Relaxed structures: ZrCu5

One point defect at a time was put into ZrCu5: Cu vacancy (16-fold site); B interstitial. The perfect cell has 24 atoms. Its lattice was held, and the atoms relaxed.

A neutral Cu vacancy (16-fold site) in ZrCu5 (F-43m), 24-atom cell, relaxed in PBEsol (VASP):
{"group": "P-43m", "cell": {"a": 6.797}, "sites": [["Cu", "3c", 0, 0.5, 0.5], ["Cu", "4e", 0.3744, 0.3744, 0.3744], ["Cu", "12i", 0.1268, 0.1268, 0.3759], ["Zr", "4e", 0.2478, 0.2478, 0.7522]]}

A neutral B interstitial in ZrCu5 (F-43m), 24-atom cell, relaxed in PBEsol (VASP):
25
Lattice="0 6.7972 0 0 0 -6.7972 -6.7972 0 0" pbc="T T T"
Zr -6.672 6.721 -6.703
Cu -2.466 0.788 -5.956
Cu -0.739 2.514 -5.956
Cu -5.92 4.243 -5.953
Cu -4.195 5.968 -5.953
Cu -5.091 1.742 -5.135
Cu -1.693 5.139 -5.135
Cu -2.683 2.732 -4.641
Cu -5.979 6.027 -4.251
Cu -4.297 4.346 -4.226
Cu -0.915 0.964 -4.107
Zr -3.405 0.059 -3.41
Zr -0.011 3.453 -3.41
B -2.223 2.271 -2.854
Cu -4.266 2.561 -2.661
Cu -2.512 4.315 -2.661
Cu -5.918 0.843 -2.52
Cu -0.795 5.966 -2.52
Cu -5.092 5.14 -1.731
Cu -1.441 1.49 -1.328
Cu -5.888 2.566 -0.861
Cu -2.517 5.936 -0.861
Cu -4.171 0.874 -0.849
Cu -0.826 4.22 -0.849
Zr -3.423 3.471 -0.198
